Relaxed structures: LaAsS

In LaAsS, one S atom in 8 was replaced by P, Se or Te. All runs used one cell of 24 atoms, in which the atoms and the lattice relaxed.

LaAsS (Pnma), relaxed in N12 (VASP):
{"group": "Pnma", "cell": {"a": 17.462, "b": 3.917, "c": 4.016}, "sites": [["As", "4c", 0.0022, 0.25, 0.6998], ["La", "4c", 0.1466, 0.25, 0.2374], ["S", "4c", 0.1842, 0.75, 0.7405]]}

LaAsS (Pnma), relaxed in HSE06 (our DFT code):
{"group": "Pnma", "cell": {"a": 17.741, "b": 3.958, "c": 4.05}, "sites": [["As", "4c", 0.0022, 0.25, 0.6986], ["La", "4c", 0.1461, 0.25, 0.2304], ["S", "4c", 0.1857, 0.75, 0.7334]]}

LaAsS (Pnma), relaxed in HISS (our DFT code):
{"group": "Pnma", "cell": {"a": 17.711, "b": 3.954, "c": 4.063}, "sites": [["As", "4c", 0.0025, 0.25, 0.6943], ["La", "4c", 0.1461, 0.25, 0.2279], ["S", "4c", 0.1858, 0.75, 0.7312]]}

P substituting for S in LaAsS (Pnma), 1 in 8, spin-polarized, relaxed in r2SCAN (our DFT code):
24
Lattice="0.0001 3.9875 4.1011 0.0001 -3.9875 4.1011 17.7471 0 0.0002" pbc="T T T"
La 11.464 0.997 1.11
S 14.45 0.997 1.096
As 17.697 -0.997 1.256
As 0.047 0.997 2.853
S 3.267 -1.003 3.016
La 6.261 -1 2.977
S 12.166 -0.994 3.149
S 12.166 2.988 3.149
La 15.147 -0.997 3.162
La 15.147 2.991 3.162
As 8.942 -2.991 3.293
As 8.933 0.997 3.31
As 8.818 -0.998 4.89
As 8.818 2.992 4.89
P 5.657 -2.991 5.04
La 2.611 0.997 5.049
S 5.567 0.997 5.043
La 2.597 -2.991 5.056
La 11.486 0.997 5.219
S 14.458 0.997 5.199
As 17.697 -0.997 5.357
As 0.044 0.997 6.958
S 3.267 -0.99 7.118
La 6.261 -0.993 7.079

P substituting for S in LaAsS (Pnma), 1 in 8, spin-polarized, relaxed in PBEsol (our DFT code):
24
Lattice="-0.0017 3.9413 4.0252 -0.0017 -3.9413 4.0252 17.4436 0 -0.0076" pbc="T T T"
La 11.269 0.985 1.077
S 14.214 0.985 1.065
As 17.407 -0.986 1.19
As 0.041 0.985 2.837
La 6.143 -0.988 2.928
S 3.2 -0.992 2.964
S 11.947 -0.983 3.081
La 14.886 -0.985 3.089
S 11.947 2.953 3.081
La 14.886 2.956 3.089
As 8.771 -2.956 3.19
As 8.767 0.985 3.21
As 8.67 -0.983 4.828
As 8.67 2.954 4.828
La 2.572 -2.956 4.966
P 5.551 -2.956 4.953
La 2.565 0.985 4.96
S 5.48 0.985 4.951
La 11.29 0.985 5.11
S 14.222 0.985 5.092
As 17.406 -0.985 5.216
As 0.037 0.985 6.866
S 3.199 -0.979 6.989
La 6.141 -0.983 6.953

P substituting for S in LaAsS (Pnma), 1 in 8, spin-polarized, relaxed in N12 (VASP):
24
Lattice="-0.0007 3.9253 4.0425 -0.0007 -3.9253 4.0425 17.3935 0 -0.0033" pbc="T T T"
S 14.189 0.981 1.046
La 11.25 0.981 1.066
As 17.353 -0.981 1.218
As 0.046 0.981 2.822
S 3.172 -0.989 3
La 6.108 -0.991 2.964
S 11.893 -0.975 3.075
La 14.843 -0.98 3.084
S 11.893 2.937 3.075
La 14.843 2.943 3.084
As 8.76 -2.944 3.228
As 8.742 0.981 3.258
As 8.635 -0.981 4.824
As 8.635 2.943 4.824
La 2.597 -2.944 5.008
P 5.579 -2.944 5.015
La 2.56 0.981 5
S 5.477 0.981 4.996
La 11.266 0.981 5.123
S 14.193 0.981 5.093
As 17.352 -0.981 5.261
As 0.041 0.981 6.868
S 3.172 -0.974 7.042
La 6.107 -0.972 7.007

P substituting for S in LaAsS (Pnma), 1 in 8, spin-polarized, relaxed in r2SCAN+D3(BJ)-ATM (our DFT code):
24
Lattice="-0.0001 3.972 4.0831 -0.0001 -3.972 4.0831 17.6553 0 -0.0006" pbc="T T T"
La 11.401 0.993 1.109
S 14.376 0.993 1.096
As 17.609 -0.993 1.245
As 0.047 0.993 2.846
S 3.25 -0.999 2.998
La 6.233 -0.996 2.961
S 12.101 -0.991 3.139
S 12.101 2.977 3.139
La 15.07 -0.993 3.151
La 15.07 2.979 3.151
As 8.889 -2.979 3.274
As 8.882 0.993 3.29
As 8.773 -0.994 4.875
As 8.773 2.98 4.875
La 2.584 -2.979 5.028
P 5.626 -2.979 5.012
La 2.596 0.993 5.021
S 5.54 0.993 5.016
La 11.422 0.993 5.199
S 14.384 0.993 5.18
As 17.608 -0.993 5.328
As 0.044 0.993 6.932
La 6.233 -0.99 7.044
S 3.25 -0.987 7.081

Se substituting for S in LaAsS (Pnma), 1 in 8, relaxed in r2SCAN (our DFT code):
24
Lattice="0.0001 3.9852 4.0935 0.0001 -3.9852 4.0935 17.8675 0 0.0006" pbc="T T T"
La 11.563 0.996 1.105
S 14.543 0.996 1.091
As 17.797 -0.999 1.249
As 0.019 0.996 2.853
S 3.309 -0.995 3.001
La 6.361 -0.998 2.991
S 12.258 -0.996 3.138
S 12.258 2.989 3.138
La 15.244 -0.997 3.151
La 15.244 2.99 3.151
As 9.006 -2.989 3.296
As 9.005 0.996 3.297
As 8.91 -0.996 4.894
As 8.91 2.988 4.894
La 2.531 -2.989 5.03
Se 5.582 -2.989 5.047
La 2.629 0.996 5.037
S 5.636 0.996 5.05
La 11.564 0.996 5.198
S 14.545 0.996 5.184
As 17.797 -0.994 5.343
As 0.032 0.996 6.932
S 3.309 -0.998 7.094
La 6.361 -0.995 7.085

Se substituting for S in LaAsS (Pnma), 1 in 8, relaxed in PBEsol (our DFT code):
24
Lattice="0.0002 3.941 4.0169 0.0002 -3.941 4.0169 17.5887 0 0.0007" pbc="T T T"
La 11.385 0.985 1.077
S 14.327 0.985 1.066
As 17.528 -0.99 1.19
As 0.009 0.985 2.836
S 3.252 -0.984 2.949
La 6.26 -0.986 2.943
S 12.056 -0.985 3.075
La 15.001 -0.986 3.085
S 12.056 2.956 3.075
La 15.001 2.956 3.085
As 8.857 -2.956 3.199
As 8.856 0.985 3.199
As 8.781 -0.985 4.838
As 8.781 2.955 4.838
La 2.495 -2.956 4.945
La 2.589 0.985 4.95
Se 5.499 -2.956 4.958
S 5.557 0.985 4.96
La 11.388 0.985 5.093
S 14.329 0.985 5.083
As 17.528 -0.981 5.207
As 0.02 0.985 6.837
S 3.252 -0.987 6.966
La 6.26 -0.984 6.959

Se substituting for S in LaAsS (Pnma), 1 in 8, relaxed in N12 (VASP):
24
Lattice="0.0002 3.9281 4.0321 0.0002 -3.9281 4.0321 17.5236 0 0.0008" pbc="T T T"
S 14.294 0.982 1.048
La 11.348 0.982 1.062
As 17.46 -0.985 1.216
As 0.013 0.982 2.823
S 3.217 -0.98 2.983
La 6.233 -0.983 2.974
S 11.993 -0.982 3.064
La 14.944 -0.983 3.077
S 11.993 2.946 3.064
La 14.944 2.947 3.077
As 8.826 -2.946 3.233
As 8.826 0.982 3.233
As 8.745 -0.982 4.835
As 8.745 2.946 4.835
La 2.488 -2.946 4.982
Se 5.503 -2.946 4.999
La 2.582 0.982 4.988
S 5.554 0.982 5.002
La 11.35 0.982 5.094
S 14.296 0.982 5.079
As 17.46 -0.979 5.248
As 0.024 0.982 6.843
S 3.217 -0.984 7.015
La 6.233 -0.981 7.006

Se substituting for S in LaAsS (Pnma), 1 in 8, relaxed in r2SCAN+D3(BJ)-ATM (our DFT code):
24
Lattice="0.0001 3.9702 4.0745 0.0001 -3.9702 4.0745 17.7828 0 0.0006" pbc="T T T"
La 11.505 0.993 1.104
S 14.476 0.993 1.09
As 17.714 -0.996 1.239
As 0.019 0.993 2.845
S 3.293 -0.991 2.983
La 6.332 -0.994 2.973
S 12.199 -0.993 3.127
La 15.173 -0.993 3.141
S 12.199 2.978 3.127
La 15.173 2.978 3.141
As 8.962 -2.978 3.276
As 8.961 0.993 3.277
As 8.869 -0.992 4.876
As 8.869 2.977 4.876
La 2.518 -2.978 5.004
Se 5.556 -2.978 5.02
La 2.613 0.993 5.009
S 5.61 0.993 5.022
La 11.507 0.993 5.178
S 14.477 0.993 5.164
As 17.714 -0.989 5.313
As 0.03 0.993 6.904
La 6.333 -0.991 7.048
S 3.293 -0.994 7.057

Se substituting for S in LaAsS (Pnma), 1 in 8, relaxed in HSE06 (our DFT code):
24
Lattice="0.0002 3.9679 4.0646 0.0002 -3.9679 4.0646 17.8062 0 0.0008" pbc="T T T"
La 11.521 0.992 1.098
S 14.496 0.992 1.085
As 17.742 -0.995 1.23
As 0.013 0.992 2.843
S 3.296 -0.991 2.978
La 6.343 -0.993 2.97
S 12.214 -0.992 3.117
La 15.194 -0.993 3.13
S 12.214 2.976 3.117
La 15.194 2.977 3.13
As 8.969 -2.976 3.263
As 8.968 0.992 3.263
As 8.887 -0.992 4.87
As 8.887 2.976 4.87
La 2.52 -2.976 4.995
Se 5.562 -2.976 5.011
La 2.617 0.992 5
S 5.62 0.992 5.013
S 14.498 0.992 5.149
La 11.523 0.992 5.162
As 17.742 -0.989 5.295
As 0.023 0.992 6.893
S 3.296 -0.993 7.043
La 6.343 -0.991 7.034

Se substituting for S in LaAsS (Pnma), 1 in 8, relaxed in HISS (our DFT code):
24
Lattice="0.0002 3.965 4.0778 0.0002 -3.965 4.0778 17.7755 0 0.0008" pbc="T T T"
La 11.499 0.991 1.112
S 14.47 0.991 1.098
As 17.707 -0.994 1.252
As 0.018 0.991 2.834
S 3.291 -0.99 2.979
La 6.332 -0.992 2.969
S 12.194 -0.991 3.136
S 12.194 2.974 3.136
La 15.169 -0.992 3.151
La 15.169 2.974 3.151
As 8.958 -2.974 3.292
As 8.957 0.991 3.292
As 8.865 -0.991 4.867
As 8.865 2.973 4.867
La 2.515 -2.974 5.001
Se 5.553 -2.974 5.018
La 2.613 0.991 5.006
S 5.609 0.991 5.02
La 11.501 0.991 5.19
S 14.471 0.991 5.175
As 17.707 -0.989 5.33
As 0.029 0.991 6.898
La 6.332 -0.99 7.047
S 3.292 -0.993 7.057

Te substituting for S in LaAsS (Pnma), 1 in 8, relaxed in r2SCAN (our DFT code):
24
Lattice="0.0021 4 4.1143 0.0021 -4 4.1143 18.0831 0 0.0093" pbc="T T T"
La 11.745 1 1.122
S 14.707 1 1.104
As 17.945 -1.007 1.265
As 18.032 1 2.883
S 3.294 -0.995 3.011
La 6.567 -1.002 3.009
S 12.421 -1 3.163
La 15.407 -1.002 3.176
S 12.421 3 3.163
La 15.407 3.002 3.176
As 9.187 -3 3.331
As 9.188 1 3.332
As 9.085 -1 4.926
As 9.085 3 4.926
La 2.382 -3 5.041
Te 5.533 -3 5.072
La 2.686 1 5.062
S 5.772 1 5.077
La 11.752 1 5.237
S 14.712 1 5.218
As 17.947 -0.993 5.38
As 18.073 1 6.949
S 3.296 -1.005 7.126
La 6.569 -0.998 7.123

Te substituting for S in LaAsS (Pnma), 1 in 8, relaxed in PBEsol (our DFT code):
24
Lattice="0.0016 3.9538 4.0353 0.0016 -3.9538 4.0353 17.8029 0 0.0071" pbc="T T T"
La 11.563 0.988 1.092
S 14.491 0.988 1.079
As 17.676 -1.001 1.205
As 17.744 0.988 2.865
S 3.251 -0.984 2.956
La 6.464 -0.99 2.957
S 12.216 -0.988 3.097
La 15.16 -0.99 3.107
S 12.216 2.965 3.097
La 15.16 2.967 3.107
As 9.036 -2.965 3.228
As 9.038 0.988 3.229
As 8.956 -0.988 4.865
As 8.956 2.965 4.865
La 2.345 -2.965 4.953
Te 5.436 -2.965 4.978
La 2.638 0.988 4.97
S 5.687 0.988 4.982
La 11.572 0.988 5.127
S 14.497 0.988 5.113
As 17.678 -0.976 5.24
As 17.779 0.988 6.85
S 3.252 -0.993 6.991
La 6.466 -0.987 6.992

Te substituting for S in LaAsS (Pnma), 1 in 8, relaxed in N12 (VASP):
24
Lattice="0.0025 3.9404 4.0499 0.0025 -3.9404 4.0499 17.7555 0 0.0109" pbc="T T T"
La 11.541 0.985 1.082
S 14.466 0.985 1.067
As 17.62 -0.993 1.236
As 17.695 0.985 2.853
S 3.209 -0.98 2.988
La 6.458 -0.986 2.983
S 12.166 -0.985 3.092
La 15.116 -0.988 3.106
S 12.166 2.955 3.092
La 15.116 2.958 3.106
As 9.021 -2.955 3.264
As 9.023 0.985 3.263
As 8.932 -0.987 4.862
As 8.932 2.957 4.862
La 2.343 -2.955 4.988
Te 5.451 -2.955 5.013
La 2.635 0.985 5.009
S 5.696 0.985 5.02
La 11.549 0.985 5.132
S 14.471 0.985 5.116
As 17.623 -0.977 5.286
As 17.733 0.985 6.863
S 3.211 -0.991 7.037
La 6.46 -0.984 7.033

Te substituting for S in LaAsS (Pnma), 1 in 8, relaxed in r2SCAN+D3(BJ)-ATM (our DFT code):
24
Lattice="0.002 3.9849 4.0952 0.002 -3.9849 4.0952 17.9923 0 0.0086" pbc="T T T"
La 11.682 0.996 1.121
S 14.635 0.996 1.104
As 17.858 -1.005 1.255
As 17.943 0.996 2.875
S 3.281 -0.992 2.992
La 6.533 -0.998 2.99
S 12.357 -0.996 3.152
La 15.331 -0.998 3.165
S 12.357 2.989 3.152
La 15.331 2.991 3.165
As 9.139 -2.989 3.31
As 9.14 0.996 3.311
As 9.04 -0.996 4.907
As 9.04 2.988 4.907
La 2.372 -2.989 5.014
Te 5.504 -2.989 5.043
La 2.668 0.996 5.034
S 5.741 0.996 5.048
La 11.689 0.996 5.216
S 14.64 0.996 5.198
As 17.86 -0.987 5.35
As 17.981 0.996 6.921
S 3.283 -1.001 7.087
La 6.535 -0.994 7.086

Te substituting for S in LaAsS (Pnma), 1 in 8, relaxed in HSE06 (our DFT code):
24
Lattice="0.0019 3.9815 4.0836 0.0019 -3.9815 4.0836 18.0288 0 0.0084" pbc="T T T"
La 11.706 0.995 1.113
S 14.664 0.995 1.097
As 17.898 -1.003 1.246
As 17.972 0.995 2.87
S 3.286 -0.992 2.988
La 6.55 -0.997 2.986
S 12.381 -0.995 3.14
S 12.381 2.986 3.14
La 15.364 -0.997 3.152
La 15.364 2.988 3.152
As 9.153 -2.986 3.293
As 9.153 0.995 3.294
As 9.065 -0.996 4.898
As 9.065 2.987 4.898
La 2.376 -2.986 5.005
Te 5.511 -2.986 5.034
La 2.67 0.995 5.023
S 5.76 0.995 5.038
La 11.714 0.995 5.196
S 14.671 0.995 5.18
As 17.9 -0.987 5.33
As 18.006 0.995 6.91
S 3.288 -0.999 7.071
La 6.552 -0.993 7.07

Te substituting for S in LaAsS (Pnma), 1 in 8, relaxed in HISS (our DFT code):
24
Lattice="0.0021 3.9792 4.0982 0.0021 -3.9792 4.0982 17.9894 0 0.0092" pbc="T T T"
La 11.678 0.995 1.128
S 14.631 0.995 1.111
As 17.855 -1.002 1.269
As 17.939 0.995 2.864
S 3.281 -0.991 2.989
La 6.533 -0.997 2.987
S 12.355 -0.995 3.161
La 15.332 -0.997 3.175
S 12.355 2.984 3.161
La 15.332 2.987 3.175
As 9.134 -2.984 3.324
As 9.135 0.995 3.324
As 9.037 -0.995 4.897
As 9.037 2.984 4.897
La 2.372 -2.984 5.012
Te 5.504 -2.984 5.042
La 2.674 0.995 5.031
S 5.745 0.995 5.047
La 11.685 0.995 5.226
S 14.637 0.995 5.208
As 17.857 -0.988 5.367
As 17.975 0.995 6.918
S 3.283 -0.999 7.087
La 6.536 -0.993 7.085
